Computed properties of ZrIrZnIn (F-43m)

ZrIrZnIn was built from ZrIrCuIn (F-43m) by replacing Cu by Zn.

The geometry is from r2SCAN (our DFT code, 500 eV cutoff) under symmetry constraints. Single-point runs followed with RPA@r2SCAN (VASP). Values from PBEsol (our DFT code) follow a separate relaxation.

Computing times, on virtual CPUs of a shared Intel Xeon server
Method | k-points | One run
r2SCAN (our DFT code) | 9×9×9 | 44 s on 1 CPU
r2SCAN (VASP) | 9×9×9 | not given
PBEsol (our DFT code) | 9×9×9 | 24 s on 1 CPU
TM (VASP) | 9×9×9 | not given
SCAN (VASP) | 9×9×9 | not given
HSE06 (our DFT code) | 7×7×7 | 72 s on 2 CPUs
RPA@r2SCAN (VASP) | n/a | not given
One run is the wall time to compute the 4-atom cell from scratch, at fixed geometry with those k-points, plus any analysis of its bands, orbitals and charges, which differs between methods. The RPA's time for a cell covers about twenty starts of its program, on the primitive cell and several k-meshes, which count as one run.

The RPA's numerical error is about 5 meV per atom in a crystal with a clear gap and 15 in one without, or at times three times that, so it doesn't resolve smaller differences. The density of states is a broadened average over interpolated bands, and can be 20% or more from the value at the Fermi level itself.

The crystal is cubic (F-43m). Its primitive cell in JSON:
{"lattice_angstrom": [[0.0, 3.261, 3.261], [3.261, 0.0, 3.261], [3.261, 3.261, 0.0]], "species": ["Zn", "Zr", "In", "Ir"], "fractional": [[0.25, 0.25, 0.25], [0.0, 0.0, 0.0], [0.5, 0.5, 0.5], [0.75, 0.75, 0.75]]}

At 0 K, r2SCAN finds no imaginary vibration at the zone centre, though the machine-learned potential MACE-MPA-0 finds it unstable, with imaginary vibration in a supercell of 32 atoms (down to 51i cm⁻¹).

Property | r2SCAN | PBEsol | RPA@r2SCAN
Formation energy (eV/atom) | −0.526 | −0.452 | −0.504
Volume per atom (Å³) | 17.34 | 17.03 | n/a
Bulk modulus (GPa) | n/a | 159 | n/a
Density of states at E_F (states/eV per atom) | 0.18 | 0.22 | n/a
Shear modulus (GPa) | n/a | 30 | n/a
Highest phonon at Γ (cm⁻¹) | 193 | 193 | n/a

It has no band gap in r2SCAN, and the states at the Fermi level are mainly Zr d and Ir d.